Relaxed structures: ZrPtSi2

One point defect at a time was put into ZrPtSi2: Si vacancy (8-fold site); Pt vacancy; Si interstitial. The perfect cell has 32 atoms. Its lattice was held, and the atoms relaxed.

ZrPtSi2 (P21/m), relaxed in r2SCAN:
{"group": "P2_1/m", "cell": {"a": 3.76, "b": 3.916, "c": 9.119, "beta": 101.9}, "sites": [["Pt", "2e", 0.3323, 0.75, 0.6645], ["Si", "2e", 0.2526, 0.25, 0.5052], ["Si", "2e", 0.464, 0.75, 0.928], ["Zr", "2e", 0.0811, 0.75, 0.1621]]}

ZrPtSi2 (P21/m), relaxed in PBEsol:
{"group": "P2_1/m", "cell": {"a": 3.715, "b": 3.913, "c": 9.098, "beta": 101.78}, "sites": [["Pt", "2e", 0.3328, 0.25, 0.6657], ["Si", "2e", 0.2536, 0.75, 0.5071], ["Si", "2e", 0.4644, 0.25, 0.9287], ["Zr", "2e", 0.0817, 0.25, 0.1636]]}

A neutral Si vacancy (8-fold site) in ZrPtSi2 (P21/m), 32-atom cell, relaxed in r2SCAN:
31
Lattice="0 0 7.8324 7.5199 0 -3.9162 1.88 8.9233 -3.9162" pbc="T T T"
Pt 7.557 5.946 -4.895
Si 7.521 8.287 -4.895
Pt 5.644 2.988 -2.984
Si 5.64 0.647 -2.937
Si 3.816 4.503 -2.914
Si 7.466 4.509 -2.917
Zr 1.881 7.44 -2.943
Zr 5.638 7.45 -2.947
Zr 3.771 1.486 -0.979
Zr 7.516 1.466 -0.979
Si 1.927 4.458 -0.979
Pt 3.874 5.906 -0.979
Pt 7.403 5.904 -0.979
Si 3.758 8.258 -0.979
Si 7.501 8.259 -0.979
Si 5.64 0.647 0.979
Si 1.881 0.653 0.983
Pt 1.878 3.014 0.977
Pt 5.644 2.988 1.025
Si 3.816 4.503 0.956
Si 7.466 4.509 0.959
Zr 1.881 7.44 0.985
Zr 5.638 7.45 0.989
Zr 3.738 1.436 2.937
Zr 7.534 1.428 2.937
Si 1.829 4.453 2.937
Si 5.644 4.456 2.937
Pt 3.723 5.936 2.937
Si 3.773 8.285 2.937
Si 1.881 0.653 4.891
Pt 1.878 3.014 4.898

A neutral Si vacancy (8-fold site) in ZrPtSi2 (P21/m), 32-atom cell, relaxed in PBEsol:
31
Lattice="0 0 7.8259 7.4298 0 -3.913 1.8574 8.9063 -3.913" pbc="T T T"
Pt 7.463 5.938 -4.891
Si 7.435 8.274 -4.891
Pt 5.578 2.965 -2.968
Zr 5.568 7.433 -2.957
Si 5.574 0.633 -2.935
Si 3.78 4.509 -2.909
Si 7.367 4.516 -2.912
Zr 1.86 7.404 -2.94
Zr 3.724 1.492 -0.978
Zr 7.429 1.472 -0.978
Si 1.919 4.453 -0.978
Pt 3.875 5.902 -0.978
Pt 7.266 5.899 -0.978
Si 3.714 8.247 -0.978
Si 7.412 8.243 -0.978
Si 5.574 0.633 0.979
Si 1.856 0.65 0.982
Pt 1.855 3.008 0.976
Pt 5.578 2.965 1.011
Si 3.78 4.509 0.952
Si 7.367 4.516 0.955
Zr 1.86 7.404 0.983
Zr 5.568 7.433 1
Zr 3.696 1.444 2.935
Zr 7.439 1.436 2.935
Si 1.793 4.448 2.935
Si 5.576 4.416 2.935
Pt 3.682 5.929 2.935
Si 3.722 8.275 2.935
Si 1.856 0.65 4.888
Pt 1.855 3.008 4.894

A neutral Pt vacancy in ZrPtSi2 (P21/m), 32-atom cell, relaxed in r2SCAN:
31
Lattice="0 0 7.8324 7.5199 0 -3.9162 1.88 8.9233 -3.9162" pbc="T T T"
Pt 7.575 5.895 -4.895
Si 7.495 8.257 -4.895
Si 5.632 0.636 -2.935
Pt 5.596 2.997 -2.912
Si 7.523 4.451 -2.937
Zr 5.641 7.426 -2.925
Zr 1.876 7.452 -2.928
Si 3.758 4.671 -2.797
Zr 3.752 1.441 -0.979
Zr 7.534 1.444 -0.979
Si 2.044 4.566 -0.979
Si 5.476 4.577 -0.979
Pt 7.474 5.895 -0.979
Si 3.756 8.133 -0.979
Si 7.544 8.262 -0.979
Si 3.758 4.671 0.839
Si 1.89 0.622 1.006
Si 5.632 0.636 0.977
Pt 1.925 2.989 0.955
Pt 5.596 2.997 0.954
Si 7.523 4.451 0.979
Zr 5.641 7.426 0.967
Zr 1.876 7.452 0.97
Zr 3.757 1.415 2.937
Zr 7.519 1.474 2.937
Si 1.878 4.389 2.937
Si 5.643 4.398 2.937
Pt 3.756 5.915 2.937
Si 3.756 8.28 2.937
Si 1.89 0.622 4.868
Pt 1.925 2.989 4.919

A neutral Pt vacancy in ZrPtSi2 (P21/m), 32-atom cell, relaxed in PBEsol:
31
Lattice="0 0 7.8259 7.4298 0 -3.913 1.8574 8.9063 -3.913" pbc="T T T"
Pt 7.466 5.889 -4.891
Si 7.406 8.244 -4.891
Si 5.565 0.632 -2.932
Pt 5.51 2.988 -2.901
Si 7.434 4.445 -2.934
Zr 1.851 7.42 -2.923
Zr 5.576 7.394 -2.922
Si 3.711 4.718 -2.782
Zr 3.706 1.44 -0.978
Zr 7.445 1.456 -0.978
Si 2.014 4.559 -0.978
Si 5.414 4.58 -0.978
Pt 7.407 5.891 -0.978
Si 3.711 8.078 -0.978
Si 7.458 8.251 -0.978
Si 3.711 4.718 0.826
Pt 1.919 2.974 0.947
Pt 5.51 2.988 0.944
Si 1.866 0.608 1.017
Si 5.565 0.632 0.975
Si 7.434 4.445 0.978
Zr 1.851 7.42 0.967
Zr 5.576 7.394 0.966
Zr 3.713 1.416 2.935
Zr 7.428 1.493 2.935
Si 1.872 4.353 2.935
Si 5.559 4.367 2.935
Pt 3.709 5.922 2.935
Si 3.707 8.276 2.935
Si 1.866 0.608 4.852
Pt 1.919 2.974 4.923

A neutral Si interstitial in ZrPtSi2 (P21/m), 32-atom cell, relaxed in r2SCAN:
33
Lattice="0 0 7.8324 7.5199 0 -3.9162 1.88 8.9233 -3.9162" pbc="T T T"
Pt 7.625 5.917 -4.937
Si 7.634 8.312 -4.944
Pt 5.596 2.974 -3.101
Zr 1.86 7.511 -3.058
Zr 5.745 7.545 -3.143
Si 5.674 0.652 -2.984
Si 7.559 4.439 -2.987
Si 3.793 4.62 -2.932
Si 5.219 5.956 -1.137
Zr 3.784 1.433 -1.029
Zr 7.553 1.471 -1.012
Si 6.011 3.859 -1.014
Si 1.717 4.02 -1.007
Pt 7.603 5.949 -1.026
Si 3.788 8.232 -1.028
Si 7.513 8.33 -1.02
Pt 2.962 5.945 -0.899
Si 5.677 0.668 0.939
Si 7.586 4.447 0.947
Si 1.893 0.586 0.954
Pt 1.907 2.903 1.025
Si 3.733 4.512 0.963
Zr 5.71 7.52 1.044
Zr 1.85 7.552 1.045
Pt 5.614 2.99 1.069
Zr 3.773 1.405 2.889
Zr 7.53 1.456 2.904
Si 1.952 4.415 2.9
Si 5.661 4.532 2.904
Pt 3.77 5.98 2.902
Si 3.766 8.32 2.888
Si 1.899 0.609 4.833
Pt 1.967 2.94 4.785

A neutral Si interstitial in ZrPtSi2 (P21/m), 32-atom cell, relaxed in PBEsol:
33
Lattice="0 0 7.8259 7.4298 0 -3.913 1.8574 8.9063 -3.913" pbc="T T T"
Pt 7.533 5.927 -4.935
Si 7.541 8.302 -4.938
Pt 5.518 2.96 -3.113
Zr 1.84 7.492 -3.062
Zr 5.67 7.512 -3.132
Si 5.605 0.645 -2.981
Si 7.463 4.451 -2.984
Si 3.752 4.645 -2.926
Si 5.161 5.902 -1.128
Zr 3.742 1.447 -1.024
Zr 7.471 1.476 -1.01
Si 5.935 3.793 -1.009
Si 1.678 3.987 -1.009
Pt 7.521 5.955 -1.026
Si 3.749 8.209 -1.028
Si 7.416 8.32 -1.018
Pt 2.902 5.935 -0.908
Si 5.608 0.659 0.939
Si 3.708 4.539 0.945
Si 7.492 4.457 0.945
Si 1.872 0.585 0.956
Pt 1.902 2.899 1.025
Zr 1.831 7.531 1.049
Zr 5.638 7.487 1.044
Pt 5.545 2.972 1.09
Zr 3.722 1.403 2.886
Zr 7.447 1.471 2.901
Si 1.925 4.389 2.896
Si 5.591 4.531 2.904
Pt 3.71 5.985 2.896
Si 3.727 8.318 2.887
Si 1.878 0.605 4.827
Pt 1.96 2.93 4.777
